Relaxed structures: SnSi4C3Ge2

In SnSi4C3Ge2, one Si atom in 12 (site 4 of 4) was replaced by B, Al or Ga. All runs used one cell of 30 atoms, in which the atoms and the lattice relaxed.

SnSi4C3Ge2 (Cm), relaxed in PBEsol (VASP):
{"group": "Cm", "cell": {"a": 5.973, "b": 3.449, "c": 14.859, "beta": 97.69}, "sites": [["C", "2a", 0.0903, 0.5, 0.7706], ["C", "2a", 0.2023, 0, 0.6067], ["C", "2a", 0.4017, 0, 0.2056], ["Ge", "2a", 0.0005, 0, 0.0013], ["Ge", "2a", 0.3005, 0.5, 0.4019], ["Si", "2a", 0.0481, 0.5, 0.6442], ["Si", "2a", 0.1593, 0, 0.4782], ["Si", "2a", 0.2469, 0.5, 0.241], ["Si", "2a", 0.3589, 0, 0.0763], ["Sn", "2a", 0.4415, 0.5, 0.8243]]}

B substituting for Si (site 4 of 4) in SnSi4C3Ge2 (Cm), 1 in 12, relaxed in PBEsol (VASP):
30
Lattice="-5.1426 -2.9691 0.0019 5.143 -2.9698 -0.0009 1.7102 0.9874 14.5352" pbc="T T T"
Ge -0.001 -5.713 0.133
Ge -1.519 -3.083 0.133
Ge 1.518 -3.083 0.132
Si -1.715 -0.99 1.026
Si 1.713 -0.99 1.025
B -0.001 -3.96 1.155
C 0 -3.96 2.795
C -1.715 -0.99 2.933
C 1.714 -0.99 2.932
Si 1.697 -4.939 3.424
Si 0 -2 3.424
Si 3.445 -1.971 3.423
Ge 1.703 -4.943 5.801
Ge 0 -1.993 5.801
Ge 3.434 -1.977 5.8
Si -1.722 -2.967 6.933
Si 1.718 -2.967 6.941
Si -0.002 -0.008 6.932
C -1.719 -2.969 8.822
C 1.715 -2.97 8.832
C -0.003 -0.005 8.821
Si -0.007 -3.964 9.394
Si -1.712 -0.994 9.397
Si 1.712 -0.986 9.396
C -0.009 -3.965 11.244
C -1.709 -0.995 11.247
C 1.712 -0.983 11.246
Sn 1.712 -4.94 12.067
Sn 0.007 -1.986 12.067
Sn 3.418 -1.986 12.066

Al substituting for Si (site 4 of 4) in SnSi4C3Ge2 (Cm), 1 in 12, relaxed in PBEsol (VASP):
30
Lattice="-5.1394 -2.9673 -0.0002 5.1396 -2.9675 0.0001 1.7135 0.9893 14.8947" pbc="T T T"
Si -1.713 -0.99 1.127
Si 1.713 -0.989 1.127
Al 0.001 -3.956 1.257
C -1.713 -0.989 3.052
C 1.713 -0.989 3.052
C 0 -3.956 3.216
Si 1.708 -4.943 3.61
Si 0 -1.984 3.61
Si 3.432 -1.975 3.609
Ge -3.408 -1.989 5.99
Ge 0 -1.957 5.991
Ge 3.411 -1.987 5.99
Si -1.7 -2.974 7.141
Si 1.702 -2.974 7.138
Si 5.14 -2.953 7.141
C -1.709 -2.97 9.033
C 1.709 -2.97 9.029
C 5.139 -2.963 9.033
Si 0.002 -3.955 9.594
Si 3.424 -3.955 9.588
Si 1.713 -0.992 9.588
C 3.422 -3.954 11.446
C 1.713 -0.994 11.446
C 0.004 -3.954 11.452
Sn -3.426 -1.985 12.255
Sn -0.006 -1.974 12.255
Sn 3.431 -1.976 12.255
Ge 1.713 -4.924 14.854
Ge 0.018 -1.989 14.854
Ge 3.41 -1.988 14.855

Ga substituting for Si (site 4 of 4) in SnSi4C3Ge2 (Cm), 1 in 12, relaxed in PBEsol (VASP) (doubtful):
30
Lattice="-5.1484 -2.9725 0 5.1489 -2.9732 0 1.716 0.9907 14.861" pbc="T T T"
Si -1.716 -0.991 1.124
Si 1.716 -0.991 1.124
Ga 0 -3.964 1.202
C -1.716 -0.991 3.042
C 1.716 -0.991 3.042
C 0 -3.964 3.188
Si 1.705 -4.949 3.6
Si 0 -1.995 3.6
Si 3.444 -1.976 3.6
Ge -3.415 -1.991 5.979
Ge 0.001 -1.963 5.979
Ge 3.418 -1.99 5.979
Si -1.704 -2.979 7.122
Si 1.706 -2.979 7.119
Si 5.15 -2.96 7.122
C -1.713 -2.975 9.014
C 1.713 -2.975 9.011
C 5.149 -2.969 9.014
Si 0.001 -3.963 9.574
Si 3.431 -3.963 9.568
Si 1.716 -0.993 9.568
C 0.002 -3.963 11.432
C 3.43 -3.963 11.427
C 1.716 -0.994 11.427
Sn -3.432 -1.986 12.233
Sn -0.004 -1.979 12.233
Sn 3.435 -1.981 12.233
Ge -3.432 -1.981 14.835
Ge 0 -1.982 14.835
Ge 3.432 -1.983 14.835
